Relaxed structures: MgTiIrGa

A uniaxial stress strained MgTiIrGa along [111]. Positive strain is tensile. The atoms and the rest of the lattice relaxed, so that the only stress is the imposed one.

MgTiIrGa (F-43m), -1% uniaxial strain along [111], relaxed in HSE06 (VASP):
{"group": "R3m", "cell": {"a": 4.386, "c": 10.614}, "sites": [["Ga", "3a", 0, 0, 0.2503], ["Ir", "3a", 0, 0, 0.5003], ["Mg", "3a", 0, 0, 0.0001], ["Ti", "3a", 0, 0, 0.7493]]}

MgTiIrGa (F-43m), -1% uniaxial strain along [111], relaxed in PBEsol (Quantum ESPRESSO):
{"group": "R3m", "cell": {"a": 4.376, "c": 10.59}, "sites": [["Ga", "3a", 0, 0, 0.7498], ["Ir", "3a", 0, 0, 0.4998], ["Mg", "3a", 0, 0, 0.9999], ["Ti", "3a", 0, 0, 0.2506]]}

MgTiIrGa (F-43m), -1% uniaxial strain along [111], relaxed in r2SCAN (VASP):
{"group": "R3m", "cell": {"a": 4.394, "c": 10.634}, "sites": [["Ga", "3a", 0, 0, 0.2503], ["Ir", "3a", 0, 0, 0.5002], ["Mg", "3a", 0, 0, 0.0002], ["Ti", "3a", 0, 0, 0.7494]]}

MgTiIrGa (F-43m), +1% uniaxial strain along [111], relaxed in HSE06 (VASP):
{"group": "R3m", "cell": {"a": 4.368, "c": 10.828}, "sites": [["Ga", "3a", 0, 0, 0.2496], ["Ir", "3a", 0, 0, 0.4997], ["Mg", "3a", 0, 0, 0.9999], ["Ti", "3a", 0, 0, 0.7508]]}

MgTiIrGa (F-43m), +1% uniaxial strain along [111], relaxed in PBEsol (Quantum ESPRESSO):
{"group": "R3m", "cell": {"a": 4.358, "c": 10.804}, "sites": [["Ga", "3a", 0, 0, 0.2497], ["Ir", "3a", 0, 0, 0.4997], ["Mg", "3a", 0, 0, 0.9999], ["Ti", "3a", 0, 0, 0.7507]]}

MgTiIrGa (F-43m), +1% uniaxial strain along [111], relaxed in r2SCAN (VASP):
{"group": "R3m", "cell": {"a": 4.376, "c": 10.849}, "sites": [["Ga", "3a", 0, 0, 0.2497], ["Ir", "3a", 0, 0, 0.4998], ["Mg", "3a", 0, 0, 0.9998], ["Ti", "3a", 0, 0, 0.7507]]}

MgTiIrGa (F-43m), +2% uniaxial strain along [111], relaxed in HSE06 (VASP):
{"group": "R3m", "cell": {"a": 4.359, "c": 10.936}, "sites": [["Ga", "3a", 0, 0, 0.7508], ["Ir", "3a", 0, 0, 0.5007], ["Mg", "3a", 0, 0, 0.0002], ["Ti", "3a", 0, 0, 0.2483]]}

MgTiIrGa (F-43m), +2% uniaxial strain along [111], relaxed in PBEsol (Quantum ESPRESSO):
{"group": "R3m", "cell": {"a": 4.349, "c": 10.911}, "sites": [["Ga", "3a", 0, 0, 0.7508], ["Ir", "3a", 0, 0, 0.5005], ["Mg", "3a", 0, 0, 0.0003], ["Ti", "3a", 0, 0, 0.2484]]}

MgTiIrGa (F-43m), +2% uniaxial strain along [111], relaxed in r2SCAN (VASP):
{"group": "R3m", "cell": {"a": 4.367, "c": 10.957}, "sites": [["Ga", "3a", 0, 0, 0.2492], ["Ir", "3a", 0, 0, 0.4996], ["Mg", "3a", 0, 0, 0.9997], ["Ti", "3a", 0, 0, 0.7516]]}

MgTiIrGa (F-43m), +2% uniaxial strain along [111], other dimensions held, relaxed in HSE06 (VASP):
{"group": "R3m", "cell": {"a": 4.377, "c": 10.936}, "sites": [["Ga", "3a", 0, 0, 0.2493], ["Ir", "3a", 0, 0, 0.4994], ["Mg", "3a", 0, 0, 0.9998], ["Ti", "3a", 0, 0, 0.7515]]}

MgTiIrGa (F-43m), +2% uniaxial strain along [111], other dimensions held, relaxed in PBEsol (Quantum ESPRESSO):
{"group": "R3m", "cell": {"a": 4.367, "c": 10.911}, "sites": [["Ga", "3a", 0, 0, 0.2493], ["Ir", "3a", 0, 0, 0.4996], ["Mg", "3a", 0, 0, 0.9998], ["Ti", "3a", 0, 0, 0.7514]]}

MgTiIrGa (F-43m), +2% uniaxial strain along [111], other dimensions held, relaxed in r2SCAN (VASP):
{"group": "R3m", "cell": {"a": 4.385, "c": 10.957}, "sites": [["Ga", "3a", 0, 0, 0.7507], ["Ir", "3a", 0, 0, 0.5004], ["Mg", "3a", 0, 0, 0.0003], ["Ti", "3a", 0, 0, 0.2487]]}
